Computed properties of ZrVSe4 (P21)

The starting structure is that of ZrO2 (P2_1/c), with half of the Zr replaced by V and O replaced by Se in one ordered arrangement.

We optimised the atoms and lattice with plane-wave PBEsol in our DFT code, keeping the symmetry. We then ran the hybrid HSE06 (our DFT code) and r2SCAN (VASP) on the result.

Computing times, on virtual CPUs of a shared AMD EPYC server
Method | k-points | One run
PBEsol (our DFT code) | 5×5×5 | 2.9 min on 1 CPU
r2SCAN (VASP) | 5×5×5 | not given
OFR2 (VASP) | 5×5×5 | not given
HSEsol (our DFT code) | 5×5×5 | 2.7 min on 12 CPUs
HSE06 (our DFT code) | 5×5×5 | 2.7 min on 12 CPUs
PBEsol+DMFT (w2dynamics) | 6×6×6 | not given
One run is the wall time to compute the 12-atom cell from scratch, at fixed geometry with those k-points, plus any analysis of its bands, orbitals and charges, which differs between methods. DMFT's k-points and times are for primitive cells, which can have fewer atoms, and one run covers its bands and all the iterations of its loop.

HSE06 tends to make a metal's bands too wide and its moments too large, so a GGA is often nearer to measurement. The density of states is a broadened average over interpolated bands, and can be 20% or more from the value at the Fermi level itself. Bulk ZrVSe4 was computed with parallel spins. At its relaxed geometry under PBEsol, the lower of two antiparallel starts ends within 15 meV per magnetic atom, so the true order is left open.

Method | Formation energy (eV/atom) | Spin moment per atom (μB) | Volume per atom (Å³) | Density of states within 0.4 eV of E_F (states/eV per atom)
PBEsol | −0.863 | 0.17 | 19.83 | 0.41
HSE06 | n/a | 0.17 | n/a | 0.15
r2SCAN | n/a | 0.17 | n/a | 0.29

It has no band gap in PBEsol, and the states at the Fermi level are mainly V d and Se p. It has none in HSEsol or HSE06 either. The machine-learned potential MACE-MPA-0 has no result, as it relaxes the parent to another structure. Dynamical mean-field theory (PBEsol+DMFT in w2dynamics; U = 4.9 eV and J = 0.64 eV on V d; a static U of 3 eV on Se p) describes the paramagnet at 600 K. Such results depend on U and J, and some true Mott insulators stay metals. The paramagnet is a metal whose quasiparticles are damped, so its mass enhancement is rough. It has a mass enhancement of 2.9 and unscreened d moments of up to 1.3 μB.

The crystal is monoclinic (P21). Its primitive cell in POSCAR format:
ZrVSe4
1.0
5.5594 0 0.2041
0 6.5386 0
-0.7185 0 6.5193
V Se Zr
2 8 2
Direct
0.714 0.5603 0.0594
0.286 0.0603 0.9406
0.1326 0.1115 0.5681
0.1043 0.369 0.0685
0.5987 0.2972 0.7727
0.4013 0.7972 0.2273
0.6094 0.2032 0.2153
0.3906 0.7032 0.7847
0.8674 0.6115 0.4319
0.8957 0.869 0.9315
0.6514 0.9588 0.5641
0.3486 0.4588 0.4359